Relaxed structures: Ga3As2Sb

In Ga3As2Sb, every As atom was replaced by N or P. Each began in the structure of Ga3As2Sb, and the atoms and the lattice relaxed within its symmetry.

Ga3As2Sb (I-4m2), relaxed in RPBE (GPAW):
{"group": "I-4m2", "cell": {"a": 4.233, "c": 17.889}, "sites": [["As", "4f", 0, 0.5, 0.5796], ["Ga", "2b", 0, 0, 0.5], ["Ga", "4e", 0, 0, 0.1592], ["Sb", "2c", 0, 0.5, 0.25]]}

Ga3P2Sb (I-4m2), relaxed in RPBE (GPAW):
{"group": "I-4m2", "cell": {"a": 4.114, "c": 17.434}, "sites": [["Ga", "2b", 0, 0, 0.5], ["Ga", "4e", 0, 0, 0.1551], ["P", "4f", 0, 0.5, 0.5775], ["Sb", "2c", 0, 0.5, 0.25]]}

Ga3P2Sb (I-4m2), relaxed in r2SCAN (GPAW):
{"group": "I-4m2", "cell": {"a": 4.027, "c": 17.058}, "sites": [["Ga", "2b", 0, 0, 0.5], ["Ga", "4e", 0, 0, 0.1552], ["P", "4f", 0, 0.5, 0.5775], ["Sb", "2c", 0, 0.5, 0.25]]}

Ga3P2Sb (I-4m2), relaxed in PBE+D3 (SIESTA):
{"group": "I-4m2", "cell": {"a": 4.057, "c": 17.166}, "sites": [["Ga", "2b", 0, 0, 0.5], ["Ga", "4e", 0, 0, 0.1544], ["P", "4f", 0, 0.5, 0.5771], ["Sb", "2c", 0, 0.5, 0.25]]}
